Relaxed structures: InGaAsSb

In InGaAsSb, every Sb atom was replaced by P or Bi. Each began in the structure of InGaAsSb, and the atoms and the lattice relaxed within its symmetry.

InGaAsSb (Cm), relaxed in PBEsol (VASP):
{"group": "Cm", "cell": {"a": 14.32, "b": 4.311, "c": 7.476, "beta": 100.02}, "sites": [["As", "2a", 0.006, 0.5, 0.4959], ["As", "2a", 0.2443, 0.5, 0.2567], ["Ga", "2a", 0.0551, 0, 0.6708], ["Ga", "2a", 0.0692, 0.5, 0.2021], ["In", "2a", 0.3084, 0.5, 0.953], ["In", "2a", 0.3185, 0, 0.4253], ["Sb", "2a", 0.0073, 0, 0.0057], ["Sb", "2a", 0.2413, 0, 0.7405]]}

InGaAsSb (Cm), relaxed in vdW-DF-C09 (SIESTA):
{"group": "Cm", "cell": {"a": 14.417, "b": 4.342, "c": 7.527, "beta": 100.02}, "sites": [["As", "2a", 0.0059, 0.5, 0.4964], ["As", "2a", 0.2445, 0.5, 0.2563], ["Ga", "2a", 0.0551, 0, 0.6715], ["Ga", "2a", 0.069, 0.5, 0.202], ["In", "2a", 0.3084, 0.5, 0.9521], ["In", "2a", 0.3185, 0, 0.4253], ["Sb", "2a", 0.0071, 0, 0.006], ["Sb", "2a", 0.2414, 0, 0.7403]]}

InGaAsP (Cm), relaxed in PBEsol (VASP):
{"group": "Cm", "cell": {"a": 13.567, "b": 4.075, "c": 7.062, "beta": 99.98}, "sites": [["As", "2a", 0.0076, 0.5, 0.5045], ["As", "2a", 0.241, 0.5, 0.2434], ["Ga", "2a", 0.0589, 0.5, 0.1789], ["Ga", "2a", 0.0662, 0, 0.6958], ["In", "2a", 0.3111, 0, 0.4448], ["In", "2a", 0.3159, 0.5, 0.9313], ["P", "2a", 0.0066, 0, 0.9996], ["P", "2a", 0.2427, 0, 0.7516]]}

InGaAsP (Cm), relaxed in vdW-DF-C09 (SIESTA):
{"group": "Cm", "cell": {"a": 13.675, "b": 4.107, "c": 7.116, "beta": 99.98}, "sites": [["As", "2a", 0.0074, 0.5, 0.5045], ["As", "2a", 0.2414, 0.5, 0.2435], ["Ga", "2a", 0.0591, 0.5, 0.1795], ["Ga", "2a", 0.0658, 0, 0.6955], ["In", "2a", 0.3112, 0, 0.4443], ["In", "2a", 0.3158, 0.5, 0.9316], ["P", "2a", 0.0065, 0, 0.9999], ["P", "2a", 0.2429, 0, 0.7513]]}

InGaAsBi (Cm), relaxed in r2SCAN (VASP):
{"group": "Cm", "cell": {"a": 14.577, "b": 4.386, "c": 7.657, "beta": 99.93}, "sites": [["As", "2a", 0.2552, 0, 0.7388], ["As", "2a", 0.4946, 0, 0.5082], ["Bi", "2a", 0.2589, 0.5, 0.261], ["Bi", "2a", 0.4922, 0.5, 0.9947], ["Ga", "2a", 0.4283, 0, 0.792], ["Ga", "2a", 0.4474, 0.5, 0.338], ["In", "2a", 0.1799, 0.5, 0.5785], ["In", "2a", 0.1936, 0, 0.0389]]}

InGaAsBi (Cm), relaxed in vdW-DF-C09 (SIESTA):
{"group": "Cm", "cell": {"a": 14.628, "b": 4.397, "c": 7.686, "beta": 99.89}, "sites": [["As", "2a", 0.255, 0, 0.7385], ["As", "2a", 0.4943, 0, 0.5072], ["Bi", "2a", 0.2588, 0.5, 0.262], ["Bi", "2a", 0.4926, 0.5, 0.9948], ["Ga", "2a", 0.4286, 0, 0.7923], ["Ga", "2a", 0.448, 0.5, 0.3369], ["In", "2a", 0.1793, 0.5, 0.5787], ["In", "2a", 0.1935, 0, 0.0396]]}

InGaAsBi (Cm), held on the lattice of InGaAsSb, relaxed in PBEsol (VASP):
{"group": "Cm", "cell": {"a": 14.319, "b": 4.317, "c": 7.471, "beta": 100.09}, "sites": [["As", "2a", 0.0064, 0.5, 0.4937], ["As", "2a", 0.2446, 0.5, 0.2632], ["Bi", "2a", 0.0076, 0, 0.0054], ["Bi", "2a", 0.2406, 0, 0.7368], ["Ga", "2a", 0.0515, 0, 0.6624], ["Ga", "2a", 0.0715, 0.5, 0.208], ["In", "2a", 0.3062, 0.5, 0.9607], ["In", "2a", 0.3217, 0, 0.4199]]}

InGaAsBi (Cm), held on the lattice of InGaAsSb, relaxed in vdW-DF-C09 (SIESTA):
{"group": "Cm", "cell": {"a": 14.415, "b": 4.346, "c": 7.524, "beta": 100.08}, "sites": [["As", "2a", 0.0065, 0.5, 0.4937], ["As", "2a", 0.2449, 0.5, 0.2632], ["Bi", "2a", 0.0072, 0, 0.0051], ["Bi", "2a", 0.2408, 0, 0.737], ["Ga", "2a", 0.0514, 0, 0.663], ["Ga", "2a", 0.0714, 0.5, 0.2072], ["In", "2a", 0.3061, 0.5, 0.9603], ["In", "2a", 0.3218, 0, 0.4206]]}
